Relaxed structures: LaPd2Sb2

Films of LaPd2Sb2 with (100) faces were cut to different thicknesses. Each has the bulk's composition, and bare surfaces. Indices refer to the conventional cell of the ordered crystal (P4/nmm). The in-plane lattice was held at the bulk's, and all atoms relaxed.

LaPd2Sb2 (P4/nmm), relaxed in PBEsol (VASP):
{"group": "P4/nmm", "origin": 2, "cell": {"a": 4.627, "c": 10.402}, "sites": [["La", "2c", 0.25, 0.25, 0.242], ["Pd", "2a", 0.25, 0.75, 0], ["Pd", "2c", 0.25, 0.25, 0.625], ["Sb", "2b", 0.25, 0.75, 0.5], ["Sb", "2c", 0.25, 0.25, 0.8728]]}

The (100) surface of LaPd2Sb2 (P4/nmm), 4.6 Å film, relaxed in PBEsol (VASP):
10
Lattice="4.6271 0 0 0 10.4018 0 0 0 15.3135" pbc="T T F"
Sb 0 5.28 6.115
Sb 2.314 1.423 6.29
Pd 2.314 4.074 6.689
Pd 0 0.331 6.978
La 2.314 7.544 6.958
Pd 2.314 10.07 8.336
La 0 2.858 8.355
Pd 0 6.328 8.624
Sb 0 8.979 9.024
Sb 2.314 5.122 9.199

The (100) surface of LaPd2Sb2 (P4/nmm), 6.9 Å film, relaxed in PBEsol (VASP):
15
Lattice="4.6271 0 0 0 10.4018 0 0 0 17.6271" pbc="T T F"
Sb 0 5.362 6.172
Sb 2.314 1.379 6.429
Pd 2.314 4.02 6.496
La 2.314 7.69 6.745
Pd 0 0.184 6.915
La 0 2.564 8.814
Sb 2.314 5.064 8.814
Pd 0 6.205 8.814
Sb 0 8.848 8.814
Pd 2.314 10.368 8.814
Pd 0 0.184 10.712
La 2.314 7.69 10.882
Pd 2.314 4.02 11.131
Sb 2.314 1.379 11.199
Sb 0 5.362 11.455

The (100) surface of LaPd2Sb2 (P4/nmm), 9.3 Å film, relaxed in PBEsol (VASP):
20
Lattice="4.6271 0 0 0 10.4018 0 0 0 19.9406" pbc="T T F"
Sb 0 5.315 6.205
Sb 2.314 1.313 6.28
Pd 2.314 3.957 6.573
Pd 0 0.141 6.876
La 2.314 7.815 6.862
La 0 2.593 8.621
Pd 2.314 10.322 8.568
Pd 0 6.445 8.703
Sb 2.314 5.178 8.827
Sb 0 9.052 9.081
Sb 2.314 1.349 10.86
Sb 0 5.224 11.114
Pd 2.314 3.957 11.237
La 2.314 7.809 11.319
Pd 0 0.08 11.373
La 0 2.587 13.078
Pd 2.314 10.261 13.065
Pd 0 6.445 13.368
Sb 2.314 5.087 13.736
Sb 0 9.088 13.66
